Relaxed structures: Be2Zn3SSe4

Films of Be2Zn3SSe4 with (100) faces were cut to different thicknesses. Each has the bulk's composition, and bare surfaces. Indices refer to the conventional cell of the ordered crystal (I-4m2). The in-plane lattice was held at the bulk's, and all atoms relaxed.

Be2Zn3SSe4 (I-4m2), relaxed in HSE06:
{"group": "I-4m2", "cell": {"a": 3.814, "c": 27.453}, "sites": [["Be", "4e", 0, 0, 0.2097], ["S", "2c", 0, 0.5, 0.25], ["Se", "4f", 0, 0.5, 0.055], ["Se", "4f", 0, 0.5, 0.6653], ["Zn", "2a", 0, 0, 0], ["Zn", "4e", 0, 0, 0.39]]}

Be2Zn3SSe4 (I-4m2), relaxed in r2SCAN+rVV10:
{"group": "I-4m2", "cell": {"a": 3.793, "c": 27.241}, "sites": [["Be", "4e", 0, 0, 0.2092], ["S", "2c", 0, 0.5, 0.25], ["Se", "4f", 0, 0.5, 0.0547], ["Se", "4f", 0, 0.5, 0.6643], ["Zn", "2a", 0, 0, 0], ["Zn", "4e", 0, 0, 0.3907]]}

The (100) surface of Be2Zn3SSe4 (I-4m2), 3.8 Å film, relaxed in HSE06:
20
Lattice="3.8139 0 0 0 27.4535 0 0 0 14.8934" pbc="T T F"
Se 0 23.845 4.727
Be 0 21.772 5.219
S 1.907 20.903 5.413
Se 0 17.854 5.535
Be 1.907 18.93 5.596
Zn 1.907 24.527 5.972
Se 0 1.838 6.354
Se 0 12.114 6.946
Zn 0 27.132 7.341
Zn 0 16.396 7.394
Zn 1.907 2.669 7.5
Zn 1.907 13.405 7.553
Se 1.907 25.84 7.948
Se 1.907 15.564 8.54
Zn 0 10.8 8.921
Be 0 5.203 9.297
Se 1.907 4.127 9.359
S 0 7.177 9.481
Be 1.907 8.045 9.675
Se 1.907 10.119 10.166

The (100) surface of Be2Zn3SSe4 (I-4m2), 3.8 Å film, relaxed in PBEsol:
20
Lattice="3.7866 0 0 0 27.1435 0 0 0 14.8934" pbc="T T F"
Se 0 23.607 4.731
Be 0 21.541 5.261
Se 0 17.612 5.506
S 1.893 20.672 5.462
Be 1.893 18.694 5.614
Zn 1.893 24.274 5.974
Se 0 1.826 6.361
Se 0 11.977 6.943
Zn 0 26.827 7.33
Zn 0 16.187 7.364
Zn 1.893 2.615 7.529
Zn 1.893 13.255 7.563
Se 1.893 25.549 7.95
Se 1.893 15.398 8.532
Zn 0 10.703 8.92
Be 0 5.123 9.28
Se 1.893 4.04 9.388
S 0 7.101 9.431
Be 1.893 7.969 9.632
Se 1.893 10.035 10.162

The (100) surface of Be2Zn3SSe4 (I-4m2), 3.8 Å film, relaxed in r2SCAN:
20
Lattice="3.808 0 0 0 27.3355 0 0 0 14.8934" pbc="T T F"
Se 0 23.773 4.761
Be 0 21.696 5.258
S 1.904 20.821 5.455
Se 0 17.761 5.574
Be 1.904 18.841 5.638
Zn 1.904 24.447 5.991
Se 0 1.807 6.35
Se 0 12.068 6.927
Zn 0 27.006 7.348
Zn 0 16.293 7.405
Zn 1.904 2.625 7.488
Zn 1.904 13.338 7.545
Se 1.904 25.736 7.966
Se 1.904 15.475 8.543
Zn 0 10.779 8.902
Se 1.904 4.094 9.319
Be 0 5.173 9.255
S 0 7.153 9.439
Be 1.904 8.029 9.635
Se 1.904 10.106 10.132

The (100) surface of Be2Zn3SSe4 (I-4m2), 3.8 Å film, relaxed in r2SCAN+rVV10:
20
Lattice="3.7935 0 0 0 27.2411 0 0 0 14.8934" pbc="T T F"
Se 0 23.725 5.064
Be 0 21.667 5.635
S 1.897 20.797 5.871
Se 0 17.74 5.976
Se 0 1.597 6.144
Be 1.897 18.817 6.055
Zn 1.897 24.403 6.3
Se 0 12.091 6.632
Zn 1.897 2.524 7.202
Zn 1.897 13.275 7.415
Zn 0 26.896 7.478
Zn 0 16.144 7.691
Se 1.897 25.711 8.261
Zn 0 10.782 8.593
Se 1.897 15.218 8.749
Be 0 5.196 8.838
Se 1.897 4.12 8.917
S 0 7.176 9.022
Be 1.897 8.047 9.258
Se 1.897 10.105 9.829

The (100) surface of Be2Zn3SSe4 (I-4m2), 5.7 Å film, relaxed in HSE06:
30
Lattice="3.8139 0 0 0 27.4535 0 0 0 16.7867" pbc="T T F"
Se 0 1.473 6.247
Se 0 12.271 6.248
Se 0 18.308 6.326
Se 0 22.912 6.418
S 0 6.97 6.593
Zn 1.907 2.755 6.803
Zn 1.907 13.552 6.807
Be 1.907 19.232 6.933
Zn 1.907 24.23 6.873
Be 1.907 7.828 6.951
Zn 0 0.24 8.393
Se 1.907 4.584 8.393
Be 0 5.873 8.393
Se 1.907 9.467 8.393
Zn 0 11.037 8.393
Se 1.907 15.38 8.393
Zn 0 16.949 8.393
S 1.907 20.673 8.393
Be 0 21.833 8.393
Se 1.907 26.114 8.393
Be 1.907 7.828 9.835
Be 1.907 19.232 9.854
Zn 1.907 24.23 9.914
Zn 1.907 2.755 9.983
Zn 1.907 13.552 9.98
S 0 6.97 10.194
Se 0 22.912 10.368
Se 0 1.473 10.539
Se 0 12.271 10.539
Se 0 18.308 10.461

The (100) surface of Be2Zn3SSe4 (I-4m2), 5.7 Å film, relaxed in PBEsol:
30
Lattice="3.7866 0 0 0 27.1435 0 0 0 16.7867" pbc="T T F"
Se 0 1.445 6.253
Se 0 12.137 6.257
Se 0 18.073 6.318
Se 0 22.658 6.418
S 0 6.89 6.586
Zn 1.893 2.701 6.85
Zn 1.893 13.391 6.859
Be 1.893 18.993 6.946
Zn 1.893 23.95 6.924
Be 1.893 7.745 6.965
Zn 0 0.258 8.393
Se 1.893 4.536 8.393
Be 0 5.815 8.393
Se 1.893 9.394 8.393
Zn 0 10.942 8.393
Se 1.893 15.23 8.393
Zn 0 16.779 8.393
S 1.893 20.444 8.393
Be 0 21.589 8.393
Se 1.893 25.844 8.393
Be 1.893 7.745 9.822
Be 1.893 18.993 9.841
Zn 1.893 2.701 9.936
Zn 1.893 13.391 9.928
Zn 1.893 23.95 9.863
S 0 6.89 10.2
Se 0 22.658 10.368
Se 0 1.445 10.534
Se 0 12.137 10.529
Se 0 18.073 10.469

The (100) surface of Be2Zn3SSe4 (I-4m2), 5.7 Å film, relaxed in r2SCAN:
30
Lattice="3.808 0 0 0 27.3355 0 0 0 16.7867" pbc="T T F"
Se 0 1.46 6.255
Se 0 12.23 6.257
Se 0 18.205 6.323
Se 0 22.832 6.418
S 0 6.948 6.588
Zn 1.904 2.718 6.831
Zn 1.904 13.487 6.835
Be 1.904 7.813 6.942
Be 1.904 19.134 6.925
Zn 1.904 24.127 6.898
Zn 0 0.241 8.393
Se 1.904 4.55 8.393
Be 0 5.846 8.393
Se 1.904 9.453 8.393
Zn 0 11.006 8.393
Se 1.904 15.32 8.393
Zn 0 16.874 8.393
S 1.904 20.576 8.393
Be 0 21.74 8.393
Se 1.904 26.013 8.393
Be 1.904 7.813 9.845
Be 1.904 19.134 9.861
Zn 1.904 24.127 9.889
Zn 1.904 2.718 9.956
Zn 1.904 13.487 9.951
S 0 6.948 10.199
Se 0 22.832 10.369
Se 0 1.46 10.531
Se 0 12.23 10.529
Se 0 18.205 10.464

The (100) surface of Be2Zn3SSe4 (I-4m2), 5.7 Å film, relaxed in r2SCAN+rVV10:
30
Lattice="3.7935 0 0 0 27.2411 0 0 0 16.7867" pbc="T T F"
Se 0 1.447 6.254
Se 0 12.185 6.257
Se 0 18.136 6.319
Se 0 22.748 6.418
S 0 6.923 6.586
Zn 1.897 2.707 6.835
Zn 1.897 13.443 6.84
Be 1.897 7.792 6.94
Be 1.897 19.068 6.922
Zn 1.897 24.045 6.902
Zn 0 0.246 8.393
Se 1.897 4.533 8.393
Be 0 5.827 8.393
Se 1.897 9.427 8.393
Zn 0 10.978 8.393
Se 1.897 15.271 8.393
Zn 0 16.823 8.393
S 1.897 20.503 8.393
Be 0 21.663 8.393
Se 1.897 25.926 8.393
Be 1.897 7.792 9.847
Zn 1.897 13.443 9.947
Be 1.897 19.068 9.864
Zn 1.897 24.045 9.884
Zn 1.897 2.707 9.952
S 0 6.923 10.201
Se 0 22.748 10.369
Se 0 1.447 10.532
Se 0 12.185 10.53
Se 0 18.136 10.468

The (100) surface of Be2Zn3SSe4 (I-4m2), 7.6 Å film, relaxed in HSE06:
40
Lattice="3.8139 0 0 0 27.4535 0 0 0 18.6801" pbc="T T F"
Se 0 1.473 6.082
Se 0 12.276 6.168
Se 0 18.387 6.393
Se 0 22.833 6.456
S 0 6.973 6.585
Zn 1.907 2.7 6.773
Zn 1.907 13.488 6.888
Be 1.907 7.789 7.008
Zn 1.907 24.121 7.004
Be 1.907 19.247 7.106
Zn 0 0.158 8.121
Zn 0 10.953 8.203
Se 1.907 4.523 8.324
Be 0 5.784 8.284
Zn 0 16.839 8.269
Se 1.907 9.419 8.431
Be 0 21.797 8.404
Se 1.907 26.083 8.378
Se 1.907 15.304 8.453
S 1.907 20.661 8.574
S 0 6.934 10.106
Se 0 1.577 10.227
Se 0 23.146 10.249
Be 1.907 8.071 10.276
Se 0 12.356 10.302
Zn 1.907 3.112 10.411
Se 0 18.249 10.356
Be 1.907 19.51 10.397
Zn 1.907 24.68 10.477
Zn 1.907 13.885 10.559
Be 0 5.521 11.574
Zn 0 10.394 11.676
Be 0 21.516 11.672
Zn 0 27.214 11.792
Zn 0 16.427 11.908
S 1.907 20.7 12.095
Se 1.907 9.106 12.224
Se 1.907 4.66 12.287
Se 1.907 26.003 12.512
Se 1.907 15.2 12.598

The (100) surface of Be2Zn3SSe4 (I-4m2), 7.6 Å film, relaxed in PBEsol:
40
Lattice="3.7866 0 0 0 27.1435 0 0 0 18.6801" pbc="T T F"
Se 0 1.451 6.104
Se 0 12.123 6.191
Se 0 18.152 6.377
Se 0 22.593 6.452
S 0 6.888 6.594
Zn 1.893 2.644 6.832
Zn 1.893 13.308 6.939
Be 1.893 7.699 7.037
Zn 1.893 23.855 7.045
Be 1.893 19.007 7.112
Zn 0 0.179 8.146
Zn 0 10.849 8.233
Be 0 5.718 8.302
Zn 0 16.652 8.265
Se 1.893 4.464 8.352
Be 0 21.561 8.399
Se 1.893 25.813 8.388
Se 1.893 9.336 8.45
Se 1.893 15.137 8.454
S 1.893 20.435 8.566
S 0 6.863 10.114
Se 0 1.565 10.226
Se 0 22.907 10.23
Be 1.893 7.989 10.281
Se 0 12.241 10.292
Se 0 18.036 10.328
Zn 1.893 3.08 10.416
Be 1.893 19.289 10.378
Zn 1.893 24.42 10.447
Zn 1.893 13.751 10.535
Be 0 5.435 11.568
Zn 0 10.283 11.635
Be 0 21.271 11.643
Zn 0 26.879 11.742
Zn 0 16.216 11.848
S 1.893 20.46 12.086
Se 1.893 9.022 12.228
Se 1.893 4.58 12.303
Se 1.893 25.694 12.489
Se 1.893 15.022 12.576

The (100) surface of Be2Zn3SSe4 (I-4m2), 7.6 Å film, relaxed in r2SCAN:
40
Lattice="3.808 0 0 0 27.3355 0 0 0 18.6801" pbc="T T F"
Se 0 1.458 6.099
Se 0 12.223 6.188
Se 0 18.28 6.388
Se 0 22.764 6.452
S 0 6.948 6.581
Zn 1.904 2.66 6.8
Zn 1.904 13.414 6.913
Be 1.904 7.772 6.999
Zn 1.904 24.032 7.015
Be 1.904 19.149 7.096
Zn 0 0.167 8.14
Zn 0 10.919 8.223
Se 1.904 4.483 8.328
Be 0 5.752 8.282
Zn 0 16.76 8.272
Se 1.904 9.4 8.432
Se 1.904 15.238 8.448
Be 0 21.714 8.398
Se 1.904 25.985 8.377
S 1.904 20.57 8.566
S 0 6.902 10.115
Se 0 1.57 10.232
Se 0 23.068 10.248
Be 1.904 8.046 10.282
Se 0 12.318 10.303
Zn 1.904 3.092 10.408
Se 0 18.151 10.352
Be 1.904 19.42 10.398
Zn 1.904 13.834 10.54
Zn 1.904 24.587 10.457
Be 0 5.481 11.584
Zn 0 10.364 11.665
Be 0 21.44 11.681
Zn 0 27.081 11.767
Zn 0 16.328 11.88
S 1.904 20.616 12.099
Se 1.904 9.096 12.228
Se 1.904 4.613 12.292
Se 1.904 25.891 12.492
Se 1.904 15.125 12.581

The (100) surface of Be2Zn3SSe4 (I-4m2), 7.6 Å film, relaxed in r2SCAN+rVV10:
40
Lattice="3.7935 0 0 0 27.2411 0 0 0 18.6801" pbc="T T F"
Se 0 1.44 6.093
Se 0 12.185 6.19
Se 0 18.214 6.395
Se 0 22.675 6.46
S 0 6.926 6.568
Zn 1.897 2.642 6.801
Zn 1.897 13.371 6.929
Be 1.897 7.753 6.989
Zn 1.897 23.944 7.029
Be 1.897 19.083 7.106
Zn 0 0.169 8.139
Zn 0 10.889 8.224
Se 1.897 4.466 8.319
Be 0 5.732 8.27
Zn 0 16.709 8.285
Se 1.897 9.372 8.43
Be 0 21.637 8.409
Se 1.897 25.897 8.383
Se 1.897 15.189 8.462
S 1.897 20.497 8.581
S 0 6.877 10.099
Se 0 1.568 10.218
Se 0 22.993 10.25
Be 1.897 8.017 10.271
Se 0 12.276 10.297
Zn 1.897 3.088 10.396
Se 0 18.087 10.361
Be 1.897 19.353 10.41
Zn 1.897 13.789 10.541
Zn 1.897 24.51 10.456
Be 0 5.463 11.574
Zn 0 10.324 11.651
Be 0 21.373 11.691
Zn 0 26.992 11.751
Zn 0 16.262 11.879
S 1.897 20.546 12.112
Se 1.897 9.055 12.22
Se 1.897 4.594 12.285
Se 1.897 25.805 12.49
Se 1.897 15.06 12.587
